Relaxed structures: IrCo2Pt

Biaxial strain was applied to IrCo2Pt in the (100) plane. Positive strain is tensile. The atoms and the rest of the lattice relaxed, so that the only stress is the imposed one.

IrCo2Pt (I-4m2), spin-polarized, relaxed in PBEsol (VASP):
{"group": "I-4m2", "cell": {"a": 3.666, "c": 7.449}, "sites": [["Co", "2a", 0, 0, 0], ["Co", "2c", 0, 0.5, 0.25], ["Ir", "2b", 0, 0, 0.5], ["Pt", "2d", 0, 0.5, 0.75]]}

IrCo2Pt (I-4m2), -1% biaxial strain in the (100) plane, spin-polarized, relaxed in PBEsol (VASP):
{"group": "Imm2", "cell": {"a": 3.629, "b": 3.707, "c": 7.374}, "sites": [["Co", "2a", 0, 0, 0.0016], ["Co", "2b", 0, 0.5, 0.7487], ["Ir", "2a", 0, 0, 0.499], ["Pt", "2b", 0, 0.5, 0.2508]]}

IrCo2Pt (I-4m2), -0.5% biaxial strain in the (100) plane, spin-polarized, relaxed in PBEsol (VASP):
{"group": "Imm2", "cell": {"a": 3.648, "b": 3.686, "c": 7.412}, "sites": [["Co", "2a", 0, 0, 0.0008], ["Co", "2b", 0, 0.5, 0.7493], ["Ir", "2a", 0, 0, 0.4995], ["Pt", "2b", 0, 0.5, 0.2504]]}

IrCo2Pt (I-4m2), +0.5% biaxial strain in the (100) plane, spin-polarized, relaxed in PBEsol (VASP):
{"group": "Imm2", "cell": {"a": 3.646, "b": 3.684, "c": 7.486}, "sites": [["Co", "2a", 0, 0, 0.0008], ["Co", "2b", 0, 0.5, 0.7493], ["Ir", "2a", 0, 0, 0.4995], ["Pt", "2b", 0, 0.5, 0.2504]]}

IrCo2Pt (I-4m2), +1% biaxial strain in the (100) plane, spin-polarized, relaxed in PBEsol (VASP):
{"group": "Imm2", "cell": {"a": 3.626, "b": 3.703, "c": 7.523}, "sites": [["Co", "2a", 0, 0, 0.0016], ["Co", "2b", 0, 0.5, 0.7486], ["Ir", "2a", 0, 0, 0.499], ["Pt", "2b", 0, 0.5, 0.2508]]}

IrCo2Pt (I-4m2), +1% biaxial strain in the (100) plane, other dimensions held, spin-polarized, relaxed in PBEsol (VASP):
{"group": "Imm2", "cell": {"a": 3.666, "b": 3.703, "c": 7.523}, "sites": [["Co", "2a", 0, 0, 0.0007], ["Co", "2b", 0, 0.5, 0.7494], ["Ir", "2a", 0, 0, 0.4995], ["Pt", "2b", 0, 0.5, 0.2504]]}
